Relaxed structures: In6GaP2As5

In In6GaP2As5, every P atom was replaced by N or Sb. Each began in the structure of In6GaP2As5, and the atoms and the lattice relaxed within its symmetry.

In6GaP2As5 (R3m), relaxed in PBE+D4 (CP2K):
{"group": "R3m", "cell": {"a": 4.244, "c": 72.901}, "sites": [["As", "3a", 0, 0, 0.0026], ["As", "3a", 0, 0, 0.1423], ["As", "3a", 0, 0, 0.287], ["As", "3a", 0, 0, 0.5712], ["As", "3a", 0, 0, 0.7131], ["Ga", "3a", 0, 0, 0.0364], ["In", "3a", 0, 0, 0.1786], ["In", "3a", 0, 0, 0.3232], ["In", "3a", 0, 0, 0.4627], ["In", "3a", 0, 0, 0.6074], ["In", "3a", 0, 0, 0.7496], ["In", "3a", 0, 0, 0.8917], ["P", "3a", 0, 0, 0.4276], ["P", "3a", 0, 0, 0.8565]]}

In6GaN2As5 (R3m), relaxed in PBE+D4 (CP2K):
{"group": "R3m", "cell": {"a": 4.056, "c": 70.764}, "sites": [["As", "3a", 0, 0, 0.2824], ["As", "3a", 0, 0, 0.4327], ["As", "3a", 0, 0, 0.7139], ["As", "3a", 0, 0, 0.8574], ["As", "3a", 0, 0, 0.9951], ["Ga", "3a", 0, 0, 0.9604], ["In", "3a", 0, 0, 0.115], ["In", "3a", 0, 0, 0.2445], ["In", "3a", 0, 0, 0.3959], ["In", "3a", 0, 0, 0.5397], ["In", "3a", 0, 0, 0.6768], ["In", "3a", 0, 0, 0.8199], ["N", "3a", 0, 0, 0.1458], ["N", "3a", 0, 0, 0.5705]]}

In6GaSb2As5 (R3m), relaxed in PBE+D4 (CP2K):
{"group": "R3m", "cell": {"a": 4.38, "c": 75.262}, "sites": [["As", "3a", 0, 0, 0.0012], ["As", "3a", 0, 0, 0.1421], ["As", "3a", 0, 0, 0.2879], ["As", "3a", 0, 0, 0.5746], ["As", "3a", 0, 0, 0.7095], ["Ga", "3a", 0, 0, 0.0341], ["In", "3a", 0, 0, 0.1772], ["In", "3a", 0, 0, 0.3233], ["In", "3a", 0, 0, 0.464], ["In", "3a", 0, 0, 0.6099], ["In", "3a", 0, 0, 0.7446], ["In", "3a", 0, 0, 0.8965], ["Sb", "3a", 0, 0, 0.4264], ["Sb", "3a", 0, 0, 0.8588]]}
